Computed properties of CsRbNa4As2 (Pmm2)

This crystal was built from CsRbLi4As2 (Pmm2) by replacing Li by Na.

Method
The geometry is from PBEsol (VASP, 520 eV cutoff) under symmetry constraints. Single-point runs followed with the hybrid HSE06 (VASP) and r2SCAN (GPAW). Values from the machine-learned potential MACE-MPA-0 follow a separate relaxation.

Computing times, on virtual CPUs of a shared Intel Xeon server
Method | k-points | One run
PBEsol (VASP) | 9×6×6 | not given
r2SCAN (GPAW) | 9×6×6 | 7.8 min on 8 CPUs
HSE06 (VASP) | 8×6×6 | not given
MACE-MPA-0 | n/a | under 1 s on 1 CPU
One run is the wall time to compute the 8-atom cell from scratch, at fixed geometry with those k-points, plus any analysis of its bands, orbitals and charges, which differs between methods. HSE06 (VASP) takes its exact exchange from every second k-point along each axis.

Structure
data_CsRbNa4As2
_symmetry_space_group_name_H-M 'Pmm2'
_symmetry_Int_Tables_number 25
_cell_length_a 5.074
_cell_length_b 6.872
_cell_length_c 7.417
_cell_angle_alpha 90
_cell_angle_beta 90
_cell_angle_gamma 90
loop_
_atom_site_label
_atom_site_fract_x
_atom_site_fract_y
_atom_site_fract_z
Na1 0 0.2213 0.4892
Na2 0.5 0.2799 0.7061
As1 0 0.5 0.801
As2 0.5 0 0.3973
Rb1 0.5 0.5 0.1648
Cs1 0 0 0.0256

Properties
Property | Method and value
Band gap (eV) | PBEsol gives 0.04, HSE06 gives 0.64, r2SCAN gives 0.49
Formation energy (eV/atom) | PBEsol gives −0.361, MACE-MPA-0 gives −0.371
Volume per atom (Å³) | PBEsol gives 32.33, MACE-MPA-0 gives 33.08
Bulk modulus (GPa) | PBEsol gives 15, MACE-MPA-0 gives 15
Shear modulus (GPa) | PBEsol gives 8, MACE-MPA-0 gives 8
Debye temperature from elasticity (K) | PBEsol gives 172, MACE-MPA-0 gives 168
Highest TO phonon at Γ (cm⁻¹) | PBEsol gives 210, MACE-MPA-0 gives 200

Stability
At 0 K, PBEsol finds no imaginary vibration at the zone centre.